Relaxed structures from a DFT study of Be on In's site in InP (F-43m)

They can include metastable forms and reference structures, such as a clean host or a free molecule. Learned potentials proposed many of the starting structures, and made any amorphous part.

A periodic cell (BeIn26P27, charge -1), relaxed in r2SCAN+rVV10:
54
Lattice="-8.8286 0 8.8286 0 8.8286 8.8286 -8.8286 8.8286 0" pbc="T T T"
In -5.889 2.955 2.94
P -4.414 4.422 4.415
P -7.36 7.361 4.403
P -10.3 10.301 4.412
In -2.939 2.955 5.886
In -5.888 5.903 5.884
In -8.828 8.832 5.881
P -7.355 4.414 7.355
P -10.302 7.353 7.354
P -4.405 7.361 7.359
P -13.241 10.302 7.355
P -7.353 10.301 7.354
P -10.296 13.251 7.36
In -8.828 5.885 8.828
In -11.774 8.833 8.828
In -5.882 8.832 8.828
In -14.778 11.714 8.846
In -8.828 11.778 8.828
Be -8.822 17.611 8.835
In -11.721 14.772 8.858
P -16.37 10.138 10.113
P -10.156 16.346 10.15
P -10.301 4.415 10.303
P -13.251 7.362 10.298
P -7.354 7.353 10.304
P -10.302 10.302 10.305
P -4.413 10.3 10.303
P -13.247 13.233 10.28
P -7.36 13.251 10.298
In -14.782 8.873 11.703
In -17.637 11.716 11.707
In -8.864 14.772 11.719
In -11.72 17.641 11.72
In -11.772 5.904 11.771
In -8.828 8.833 11.776
In -11.783 11.782 11.784
In -14.706 14.705 11.778
P -13.241 10.271 13.245
P -7.354 10.302 13.246
P -16.204 13.235 13.239
P -13.242 16.196 13.245
P -10.297 7.362 13.253
P -10.277 13.232 13.251
In -14.702 11.782 14.703
In -11.778 14.704 14.707
In -11.703 8.872 14.784
In -8.85 11.71 14.782
In -17.626 14.773 14.766
In -14.765 17.642 14.766
P -13.236 13.233 16.209
P -16.331 16.345 16.334
P -10.111 10.129 16.38
In -11.707 11.712 17.639
In -14.765 14.771 17.625

A periodic cell (BeIn26P27, charge +1), relaxed in r2SCAN+rVV10:
54
Lattice="-8.8286 0 8.8286 0 8.8286 8.8286 -8.8286 8.8286 0" pbc="T T T"
In -5.856 2.943 2.978
In -5.745 8.614 3.082
P -4.412 4.473 4.418
P -7.442 7.363 4.395
P -10.329 10.301 4.371
In -3.052 8.615 5.777
In -2.968 2.944 5.855
In -5.859 5.976 5.865
In -8.87 8.889 5.882
In -5.903 11.775 5.91
In -8.78 14.652 5.936
In -8.745 2.939 5.991
P -7.337 4.569 7.331
P -10.328 7.391 7.33
P -13.281 10.301 7.324
P -7.353 10.281 7.361
P -10.304 13.185 7.352
P -4.387 7.357 7.456
In -5.993 2.941 8.727
In -8.83 6 8.828
In -11.772 8.891 8.787
In -8.823 11.751 8.834
In -5.932 14.659 8.788
Be -8.821 17.273 8.834
In -11.669 2.938 8.921
In -5.881 8.884 8.877
In -11.719 14.653 8.877
P -16.86 10.369 9.616
P -13.261 7.364 10.211
P -10.177 16.213 10.18
P -10.324 4.568 10.322
P -7.329 7.385 10.331
P -10.296 10.282 10.306
P -4.373 10.3 10.337
P -13.298 13.169 10.284
P -7.343 13.19 10.316
In -8.92 2.939 11.661
In -8.87 14.66 11.726
In -11.717 17.58 11.719
In -11.795 5.975 11.795
In -8.783 8.884 11.78
In -11.75 11.776 11.753
In -14.711 14.69 11.774
P -16.198 13.168 13.189
P -13.243 16.158 13.243
P -10.206 7.355 13.27
P -13.229 10.303 13.256
P -7.325 10.301 13.289
P -10.284 13.178 13.298
In -11.774 14.696 14.712
In -14.767 17.582 14.769
P -13.186 13.176 16.205
P -16.304 16.212 16.308
P -9.641 10.349 16.854

A periodic cell (BeIn63P64, charge -1), relaxed in r2SCAN+rVV10:
128
Lattice="-11.7714 0 11.7714 0 11.7714 11.7714 -11.7714 11.7714 0" pbc="T T T"
P -4.414 4.416 4.414
P -7.358 7.361 4.413
P -10.304 10.302 4.403
P -13.244 13.241 4.404
In -8.833 2.939 5.893
In -2.938 2.939 5.878
In -5.886 5.89 5.885
In -8.837 8.836 5.878
In -11.774 11.771 5.875
P -7.358 4.417 7.357
P -10.303 7.356 7.355
P -4.413 7.361 7.358
P -13.246 10.297 7.353
P -7.357 10.302 7.356
P -16.187 13.241 7.355
P -10.301 13.242 7.353
P -13.242 16.187 7.356
In -5.892 2.939 8.832
In -8.835 5.881 8.834
In -2.937 5.895 8.834
In -11.775 8.827 8.827
In -5.879 8.836 8.835
In -14.716 11.769 8.826
In -8.829 11.775 8.827
In -11.77 14.716 8.826
P -10.301 4.404 10.301
P -13.244 7.352 10.299
P -7.356 7.356 10.302
P -16.189 10.297 10.297
P -10.3 10.298 10.299
P -4.404 10.301 10.304
P -19.138 13.24 10.299
P -13.243 13.242 10.299
P -7.354 13.242 10.3
P -16.187 16.188 10.3
P -10.299 16.188 10.298
P -13.241 19.138 10.302
In -11.771 5.875 11.772
In -14.716 8.828 11.768
In -8.828 8.827 11.775
In -17.667 11.771 11.77
In -11.772 11.771 11.771
In -5.876 11.77 11.774
In -20.672 14.641 11.795
In -14.716 14.716 11.773
In -8.828 14.715 11.77
In -17.658 17.656 11.782
In -11.772 17.665 11.771
In -14.644 20.669 11.799
Be -11.771 23.537 11.773
P -22.238 13.076 13.076
P -13.077 22.235 13.077
P -13.242 4.404 13.242
P -16.188 7.357 13.241
P -10.299 7.352 13.245
P -19.139 10.302 13.24
P -13.243 10.299 13.243
P -7.354 10.296 13.246
P -16.189 13.243 13.243
P -10.3 13.242 13.244
P -4.405 13.24 13.244
P -19.155 16.157 13.226
P -13.245 16.188 13.245
P -7.357 16.187 13.242
P -10.303 19.138 13.241
P -16.16 19.152 13.228
In -20.672 11.799 14.642
In -23.518 14.641 14.642
In -11.8 20.669 14.644
In -14.644 23.514 14.644
In -14.709 5.882 14.709
In -17.665 8.837 14.707
In -11.768 8.828 14.716
In -14.715 11.775 14.716
In -8.827 11.769 14.717
In -17.67 14.713 14.713
In -11.774 14.715 14.716
In -5.88 14.71 14.71
In -20.6 17.642 14.714
In -14.717 17.666 14.717
In -8.835 17.666 14.709
In -17.646 20.596 14.717
P -13.24 7.356 16.188
P -16.187 10.302 16.187
P -10.297 10.297 16.191
P -19.155 13.226 16.159
P -13.243 13.242 16.19
P -7.356 13.24 16.188
P -22.088 16.158 16.159
P -16.185 16.179 16.186
P -10.301 16.187 16.187
P -19.13 19.124 16.185
P -13.229 19.152 16.16
P -16.161 22.084 16.16
In -20.601 14.713 17.644
In -14.717 20.596 17.646
In -14.707 8.837 17.665
In -17.657 11.782 17.657
In -11.769 11.771 17.668
In -14.714 14.713 17.671
In -23.532 17.656 17.657
In -17.657 17.652 17.658
In -11.782 17.656 17.658
In -20.598 20.596 17.669
In -17.657 23.53 17.658
P -13.24 10.302 19.14
P -10.299 13.24 19.139
P -19.129 16.178 19.13
P -16.184 19.123 19.131
P -16.159 13.225 19.156
P -13.226 16.157 19.155
P -22.086 19.153 19.155
P -19.154 22.084 19.155
In -17.644 14.712 20.602
In -14.714 17.641 20.601
In -20.598 17.667 20.598
In -17.668 20.596 20.598
In -14.642 11.798 20.673
In -11.796 14.641 20.672
In -23.515 20.67 20.671
In -20.671 23.514 20.671
P -16.159 16.157 22.089
P -19.154 19.152 22.086
P -13.077 13.076 22.238
P -22.237 22.236 22.239
In -14.643 14.641 23.519
In -17.657 17.656 23.533
In -20.67 20.669 23.515

A periodic cell (BeIn26P27, charge -1), relaxed in HSE06:
54
Lattice="-8.8286 0 8.8286 0 8.8286 8.8286 -8.8286 8.8286 0" pbc="T T T"
In -5.891 2.953 2.94
P -4.414 4.42 4.414
P -7.359 7.36 4.398
P -10.3 10.302 4.407
In -2.939 2.953 5.888
In -5.888 5.904 5.884
In -8.829 8.832 5.877
P -7.353 4.41 7.354
P -10.301 7.353 7.355
P -4.401 7.359 7.359
P -13.248 10.302 7.356
P -7.355 10.301 7.356
P -10.296 13.256 7.359
In -8.829 5.881 8.829
In -11.778 8.832 8.829
In -5.878 8.832 8.829
In -8.828 11.783 8.829
Be -8.823 17.618 8.835
In -14.778 11.714 8.851
In -11.721 14.771 8.862
P -16.36 10.139 10.123
P -10.156 16.341 10.152
P -10.303 4.41 10.305
P -13.257 7.361 10.299
P -7.353 7.353 10.304
P -10.3 10.301 10.303
P -4.407 10.303 10.303
P -13.248 13.234 10.281
P -7.359 13.258 10.298
In -14.777 8.876 11.707
In -17.632 11.715 11.706
In -8.868 14.771 11.719
In -11.719 17.638 11.718
In -11.771 5.905 11.771
In -8.828 8.832 11.78
In -11.782 11.782 11.782
In -14.706 14.705 11.78
P -13.241 10.276 13.245
P -16.204 13.234 13.238
P -13.241 16.199 13.243
P -10.297 7.361 13.259
P -7.355 10.302 13.253
P -10.28 13.232 13.251
In -14.703 11.783 14.704
In -11.78 14.704 14.707
In -11.707 8.873 14.781
In -8.855 11.712 14.782
In -17.62 14.772 14.766
In -14.766 17.636 14.767
P -13.234 13.232 16.208
P -16.331 16.343 16.333
P -10.12 10.131 16.368
In -11.705 11.711 17.633
In -14.765 14.771 17.619

A periodic cell (BeIn26P27, net moment 1 μB), relaxed in HSE06:
54
Lattice="-8.8286 0 8.8286 0 8.8286 8.8286 -8.8286 8.8286 0" pbc="T T T"
In -5.889 2.959 2.941
P -4.414 4.417 4.414
P -7.361 7.356 4.403
P -10.302 10.295 4.41
In -2.941 2.959 5.886
In -5.888 5.909 5.884
In -8.828 8.837 5.88
P -7.356 4.409 7.356
P -10.303 7.35 7.353
P -4.405 7.355 7.36
P -13.244 10.295 7.355
P -7.353 10.296 7.355
P -10.297 13.245 7.36
In -8.829 5.892 8.829
In -11.775 8.837 8.829
In -5.881 8.836 8.828
In -14.776 11.721 8.847
In -8.828 11.781 8.828
Be -8.822 17.623 8.835
In -11.719 14.775 8.858
P -16.366 10.133 10.117
P -10.15 16.343 10.146
P -10.3 4.41 10.303
P -7.353 7.35 10.306
P -13.252 7.357 10.296
P -10.302 10.298 10.304
P -4.41 10.294 10.303
P -13.245 13.23 10.282
P -7.36 13.245 10.298
In -14.78 8.876 11.706
In -17.636 11.721 11.709
In -8.863 14.776 11.717
In -11.719 17.641 11.718
In -11.772 5.909 11.771
In -8.83 8.837 11.777
In -11.781 11.785 11.783
In -14.705 14.711 11.779
P -13.241 10.269 13.245
P -7.354 10.295 13.248
P -16.203 13.232 13.239
P -10.278 13.229 13.249
P -13.241 16.194 13.245
P -10.296 7.354 13.254
In -14.703 11.786 14.704
In -11.778 14.71 14.707
In -11.704 8.874 14.782
In -8.85 11.718 14.78
In -17.626 14.775 14.769
In -14.766 17.643 14.767
P -13.237 13.23 16.207
P -16.336 16.342 16.338
P -10.114 10.124 16.375
In -11.707 11.719 17.638
In -14.768 14.775 17.626

A periodic cell (BeIn26P27, charge +1), relaxed in HSE06:
54
Lattice="-8.8286 0 8.8286 0 8.8286 8.8286 -8.8286 8.8286 0" pbc="T T T"
In -5.859 2.935 2.974
In -5.719 8.582 3.111
P -4.411 4.462 4.417
P -7.442 7.351 4.4
P -10.326 10.3 4.369
In -3.089 8.579 5.739
In -2.967 2.935 5.859
In -5.862 5.96 5.868
In -8.867 8.889 5.883
In -5.907 11.784 5.913
In -8.774 14.656 5.944
In -8.743 2.942 5.99
P -7.341 4.564 7.333
P -10.328 7.387 7.327
P -13.285 10.299 7.328
P -10.309 13.189 7.348
P -7.354 10.287 7.363
P -4.39 7.346 7.455
In -5.992 2.945 8.726
In -8.829 5.997 8.828
In -11.773 8.888 8.788
In -8.825 11.759 8.833
In -5.939 14.664 8.781
Be -8.82 17.294 8.836
In -11.669 2.942 8.923
In -5.88 8.883 8.874
In -11.713 14.657 8.883
P -16.857 10.394 9.62
P -13.259 7.353 10.213
P -10.179 16.223 10.181
P -10.321 4.563 10.32
P -7.327 7.381 10.332
P -10.295 10.287 10.303
P -4.369 10.299 10.333
P -13.298 13.171 10.279
P -7.34 13.194 10.316
In -8.922 2.943 11.663
In -11.745 11.785 11.749
In -8.875 14.664 11.718
In -11.718 17.583 11.72
In -11.791 5.96 11.793
In -8.785 8.883 11.779
In -14.707 14.686 11.778
P -16.204 13.171 13.189
P -13.243 16.161 13.243
P -10.204 7.344 13.266
P -13.232 10.315 13.253
P -7.328 10.3 13.292
P -10.278 13.181 13.298
In -11.778 14.692 14.709
In -14.766 17.582 14.768
P -13.187 13.178 16.21
P -16.303 16.223 16.307
P -9.631 10.381 16.862

A periodic cell (BeIn26P27, charge -1), relaxed in DD-RSH-CAM:
54
Lattice="-8.8286 0 8.8286 0 8.8286 8.8286 -8.8286 8.8286 0" pbc="T T T"
In -5.889 2.955 2.94
P -4.414 4.422 4.415
P -7.36 7.361 4.403
P -10.3 10.301 4.412
In -2.939 2.955 5.886
In -5.888 5.903 5.884
In -8.828 8.832 5.881
P -7.355 4.414 7.355
P -10.302 7.353 7.354
P -4.405 7.361 7.359
P -13.241 10.302 7.355
P -7.353 10.301 7.354
P -10.296 13.251 7.36
In -8.828 5.885 8.828
In -11.774 8.833 8.828
In -5.882 8.832 8.828
In -14.778 11.714 8.846
In -8.828 11.778 8.828
Be -8.822 17.611 8.835
In -11.721 14.772 8.858
P -16.37 10.138 10.113
P -10.156 16.346 10.15
P -10.301 4.415 10.303
P -13.251 7.362 10.298
P -7.354 7.353 10.304
P -10.302 10.302 10.305
P -4.413 10.3 10.303
P -13.247 13.233 10.28
P -7.36 13.251 10.298
In -14.782 8.873 11.703
In -17.637 11.716 11.707
In -8.864 14.772 11.719
In -11.72 17.641 11.72
In -11.772 5.904 11.771
In -8.828 8.833 11.776
In -11.783 11.782 11.784
In -14.706 14.705 11.778
P -13.241 10.271 13.245
P -7.354 10.302 13.246
P -16.204 13.235 13.239
P -13.242 16.196 13.245
P -10.297 7.362 13.253
P -10.277 13.232 13.251
In -14.702 11.782 14.703
In -11.778 14.704 14.707
In -11.703 8.872 14.784
In -8.85 11.71 14.782
In -17.626 14.773 14.766
In -14.765 17.642 14.766
P -13.236 13.233 16.209
P -16.331 16.345 16.334
P -10.111 10.129 16.38
In -11.707 11.712 17.639
In -14.765 14.771 17.625

A periodic cell (BeIn26P27, net moment 1 μB), relaxed in DD-RSH-CAM:
54
Lattice="-8.8286 0 8.8286 0 8.8286 8.8286 -8.8286 8.8286 0" pbc="T T T"
In -5.889 2.959 2.941
P -4.414 4.418 4.414
P -7.361 7.356 4.401
P -10.302 10.295 4.409
In -2.941 2.959 5.886
In -5.888 5.909 5.884
In -8.828 8.836 5.879
P -7.355 4.409 7.355
P -10.303 7.35 7.353
P -4.403 7.355 7.36
P -13.245 10.296 7.355
P -7.353 10.297 7.354
P -10.297 13.247 7.36
In -8.829 5.891 8.829
In -11.776 8.837 8.83
In -5.881 8.836 8.828
In -14.777 11.72 8.848
In -8.828 11.781 8.828
Be -8.821 17.621 8.835
In -11.718 14.776 8.86
P -16.369 10.131 10.113
P -10.149 16.345 10.144
P -10.301 4.409 10.303
P -7.353 7.35 10.306
P -13.254 7.357 10.297
P -10.302 10.299 10.305
P -4.41 10.295 10.303
P -13.246 13.23 10.28
P -7.36 13.247 10.298
In -14.781 8.878 11.704
In -17.634 11.72 11.708
In -8.865 14.776 11.716
In -11.719 17.64 11.718
In -11.773 5.91 11.771
In -8.83 8.837 11.778
In -11.782 11.786 11.784
In -14.705 14.71 11.779
P -13.241 10.267 13.245
P -7.354 10.296 13.248
P -16.205 13.232 13.239
P -10.276 13.229 13.25
P -13.241 16.195 13.245
P -10.297 7.355 13.256
In -14.702 11.786 14.703
In -11.779 14.708 14.706
In -11.702 8.876 14.784
In -8.852 11.716 14.782
In -17.624 14.776 14.77
In -14.766 17.642 14.768
P -13.236 13.23 16.209
P -16.338 16.345 16.339
P -10.11 10.121 16.379
In -11.706 11.717 17.636
In -14.769 14.775 17.624

A periodic cell (BeIn26P27, charge +1), relaxed in DD-RSH-CAM:
54
Lattice="-8.8286 0 8.8286 0 8.8286 8.8286 -8.8286 8.8286 0" pbc="T T T"
In -5.858 2.935 2.974
In -5.741 8.607 3.089
P -4.411 4.465 4.417
P -7.444 7.356 4.393
P -10.325 10.301 4.368
In -3.067 8.604 5.761
In -2.967 2.935 5.858
In -5.861 5.967 5.867
In -8.866 8.888 5.882
In -5.906 11.783 5.911
In -8.772 14.654 5.944
In -8.748 2.936 5.994
P -7.34 4.564 7.332
P -10.328 7.387 7.327
P -13.286 10.3 7.329
P -10.309 13.189 7.347
P -7.353 10.287 7.362
P -4.383 7.351 7.457
In -5.995 2.94 8.731
In -8.829 5.996 8.828
In -11.774 8.888 8.789
In -8.824 11.759 8.833
In -5.939 14.662 8.779
Be -8.82 17.282 8.837
In -11.665 2.937 8.918
In -5.879 8.883 8.874
In -11.712 14.655 8.885
P -16.856 10.379 9.62
P -13.265 7.358 10.211
P -10.18 16.224 10.182
P -10.322 4.562 10.321
P -7.327 7.381 10.333
P -10.296 10.287 10.304
P -4.368 10.3 10.332
P -13.3 13.168 10.28
P -7.34 13.194 10.317
In -8.917 2.938 11.66
In -8.877 14.663 11.718
In -11.718 17.583 11.72
In -11.792 5.966 11.793
In -8.786 8.883 11.78
In -11.747 11.784 11.751
In -14.707 14.686 11.778
P -16.204 13.169 13.187
P -13.243 16.163 13.243
P -10.203 7.348 13.273
P -13.232 10.311 13.253
P -7.329 10.3 13.293
P -10.278 13.179 13.3
In -11.779 14.692 14.709
In -14.766 17.582 14.768
P -13.185 13.176 16.21
P -16.302 16.223 16.306
P -9.632 10.365 16.862
